Relaxed structures: YGaSc4N6

One point defect at a time was put into YGaSc4N6: N vacancy (site 2 of 4); Y-on-Sc antisite (site 1 of 2); Sc vacancy (site 2 of 2). The perfect cell has 24 atoms. Its lattice was held, and the atoms relaxed.

YGaSc4N6 (P2/m), relaxed in PBE (VASP):
{"group": "P2/m", "cell": {"a": 5.584, "b": 3.22, "c": 7.924, "beta": 91.07}, "sites": [["Ga", "1a", 0, 0, 0], ["N", "1c", 0, 0, 0.5], ["N", "1h", 0.5, 0.5, 0.5], ["N", "2m", 0.3385, 0, 0.8187], ["N", "2n", 0.1491, 0.5, 0.1648], ["Sc", "2m", 0.3295, 0, 0.3367], ["Sc", "2n", 0.1675, 0.5, 0.6653], ["Y", "1e", 0.5, 0.5, 0]]}

A neutral N vacancy (site 2 of 4) in YGaSc4N6 (P2/m), 24-atom cell, relaxed in PBE (VASP):
23
Lattice="0 0 -6.4392 -0.0521 5.5835 3.2196 7.9233 -0.0737 3.2196" pbc="T T T"
N 1.326 0.829 -4.832
Sc 2.6 1.779 -3.278
Ga 0.042 5.436 -3.261
N 3.949 -0.022 -3.223
N 1.365 3.706 -3.208
N 1.307 0.804 -1.612
Sc 5.305 0.86 -1.612
Y 7.85 2.681 -1.612
Sc 2.573 4.664 -1.612
N 3.949 -0.022 -0.002
N 6.391 1.894 -0.019
N 1.365 3.706 -0.017
Ga 0.042 5.436 0.036
Sc 2.6 1.779 0.053
Sc 5.276 3.756 0.051
Sc 5.221 0.924 1.607
Y 7.886 2.637 1.607
N 3.906 2.77 1.607
Sc 2.645 4.612 1.607
N 6.575 4.686 1.607
N 6.391 1.894 3.233
Sc 5.276 3.756 3.163
N 6.604 4.715 4.827

A neutral Y-on-Sc antisite (site 1 of 2) in YGaSc4N6 (P2/m), 24-atom cell, relaxed in PBE (VASP):
24
Lattice="0 0 -6.4392 -0.0521 5.5835 3.2196 7.9233 -0.0737 3.2196" pbc="T T T"
N 1.257 0.799 -4.786
N 3.959 -0.033 -3.22
Ga 7.798 -0.009 -3.22
Sc 2.683 1.831 -3.22
N 1.432 3.65 -3.22
N 1.257 0.799 -1.654
Sc 5.284 0.882 -1.603
Y 7.877 2.733 -1.576
N 3.959 2.779 -1.649
Sc 2.625 4.608 -1.618
Y 2.6 1.78 0
N 6.418 1.883 0
Sc 5.219 3.704 0
N 1.334 3.757 0
Ga 0.096 5.506 0
Sc 5.284 0.882 1.603
Y 7.877 2.733 1.576
N 3.959 2.779 1.649
Sc 2.625 4.608 1.618
N 6.562 4.687 1.597
N 6.511 1.789 3.22
Sc 5.249 3.711 3.22
N 3.949 5.5 3.22
N 6.562 4.687 4.843

A neutral Sc vacancy (site 2 of 2) in YGaSc4N6 (P2/m), 24-atom cell, spin-polarized, relaxed in PBE (VASP):
23
Lattice="0 0 -6.4392 -0.0521 5.5835 3.2196 7.9233 -0.0737 3.2196" pbc="T T T"
N 1.24 0.877 -4.829
N 1.304 3.683 -3.311
Sc 2.654 1.79 -3.223
N 4.034 0.041 -3.126
Ga 0.191 5.415 -3.125
N 1.321 0.816 -1.61
Sc 5.3 0.893 -1.61
N 3.96 2.67 -1.61
Y 7.81 2.705 -1.61
Y -0.005 2.772 -1.61
N 4.034 0.041 -0.094
Ga 0.191 5.415 -0.095
Sc 2.654 1.79 0.004
N 6.392 1.927 0.033
Sc 5.143 3.739 -0.04
N 1.304 3.683 0.091
Sc 5.223 0.877 1.61
N 3.881 2.766 1.61
Sc 2.618 4.618 1.61
N 6.659 4.722 1.61
N 6.392 1.927 3.186
Sc 5.143 3.739 3.26
N 6.48 4.66 4.829
